Crystal record: MnAgIn2Se2S2 (Fmm2)

MnAgIn2Se2S2 was modelled from MnAgIn2Se4 (I-42m) by replacing 50% of the Se by S in an ordered pattern.

Method
Structure relaxed by PBEsol in the program GPAW. Relaxed separately: the machine-learned potential MACE-MPA-0.

Computing times, on virtual CPUs of a shared Intel Xeon server
Method | k-points | One run
PBEsol (GPAW) | 8×8×8 | 3.8 min on 8 CPUs
r2SCAN (VASP) | 8×8×8 | not given
v2-sregTM (VASP) | 8×8×8 | not given
HSE06 (VASP) | 4×4×4 | not given
MACE-MPA-0 | n/a | under 1 s on 1 CPU
PBEsol+DMFT (w2dynamics) | 6×6×6 | not given
One run is the wall time to compute the 8-atom cell from scratch, at fixed geometry with those k-points, plus any analysis of its bands, orbitals and charges, which differs between methods. DMFT's k-points and times are for primitive cells, which can have fewer atoms, and one run covers its bands and all the iterations of its loop.

The formation energy's elemental references include antiferromagnetic fcc Mn and the S8 molecule. The density of states is a broadened average over interpolated bands, and can be 20% or more from the value at the Fermi level itself. The spins were started parallel, and another order may lie lower. The k-mesh alone can make changes of about 3% in the density of states, so its trend here is hardly resolved.

Structure
{"space_group": "Fmm2 (No. 42)", "abc_angstrom": [8.298, 8.544, 11.376], "angles": [90, 90, 90], "sites": [["Mn", "4a", 0, 0, 0.5079], ["S", "8d", 0.2623, 0, 0.1172], ["Se", "8c", 0, 0.2382, 0.3854], ["Ag", "4a", 0, 0, 0.006], ["In", "8b", 0.25, 0.25, 0.2405]]}

Properties
Formation energy (eV/atom): PBEsol gives −0.352, MACE-MPA-0 gives −0.435
Spin moment per atom (μB): PBEsol gives 0.53
Volume per atom (Å³): PBEsol gives 25.20, MACE-MPA-0 gives 26.86
Bulk modulus (GPa): MACE-MPA-0 gives 41
Density of states within 0.4 eV of E_F (states/eV per atom): PBEsol gives 0.30

It has no band gap in PBEsol, and the states at the Fermi level are mainly Mn d and In s. Dynamical mean-field theory (PBEsol+DMFT in w2dynamics; U = 6 eV and J = 0.76 eV on Mn d; a static U of 3 eV on S p and 3 eV on Se p) describes the paramagnet at 600 K. Such results depend on U and J, and some true Mott insulators stay metals. The paramagnet is a metal whose carriers scatter strongly off the large moments of Mn, so no mass enhancement is given. It has unscreened d moments of up to 4.2 μB.

Stability
At 0 K, MACE-MPA-0 finds no imaginary vibration in a supercell of 64 atoms.